Relaxed structures: InSe

One point defect at a time was put into InSe: In vacancy (site 2 of 2); O interstitial. The perfect cell has 32 atoms. Its lattice was held, and the atoms relaxed.

A neutral In vacancy (site 2 of 2) in InSe (P-6m2), 32-atom cell, spin-polarized, relaxed in PBE+D3(BJ) (VASP):
{"group": "P3m1", "cell": {"a": 8.071, "c": 16.613}, "sites": [["In", "1a", 0, 0, 0.0027], ["In", "1b", "1/3", "2/3", 0.4185], ["In", "1b", "1/3", "2/3", 0.5869], ["In", "3d", 0.3325, 0.1662, 0.4179], ["In", "3d", 0.3325, 0.1662, 0.5876], ["In", "3d", 0.503, 0.0059, 0.9181], ["In", "3d", 0.503, 0.0059, 0.0873], ["Se", "1a", 0, 0, 0.3392], ["Se", "1a", 0, 0, 0.6663], ["Se", "1c", "2/3", "1/3", 0.1689], ["Se", "1c", "2/3", "1/3", 0.8364], ["Se", "3d", 0.0012, 0.5006, 0.6653], ["Se", "3d", 0.0012, 0.5006, 0.3402], ["Se", "3d", 0.1444, 0.2889, 0.8724], ["Se", "3d", 0.1444, 0.2889, 0.133]]}

A neutral O interstitial in InSe (P-6m2), 32-atom cell, relaxed in PBE+D3(BJ) (VASP):
{"group": "Amm2", "cell": {"a": 16.613, "b": 8.071, "c": 13.979}, "sites": [["In", "4c", 0.0835, 0, 0.6651], ["In", "4c", 0.084, 0, 0.1674], ["In", "4c", 0.3884, 0, 0.4961], ["In", "4c", 0.4154, 0, 0.0032], ["In", "8f", 0.0837, 0.2496, 0.4176], ["In", "8f", 0.4167, 0.2478, 0.2589], ["O", "2b", 0.5, 0, 0.4385], ["Se", "4c", 0.1587, 0, 0.8323], ["Se", "4c", 0.1613, 0, 0.3341], ["Se", "4c", 0.34, 0, 0.6728], ["Se", "4c", 0.3407, 0, 0.172], ["Se", "8f", 0.1617, 0.2492, 0.0839], ["Se", "8f", 0.3277, 0.2332, 0.9167]]}
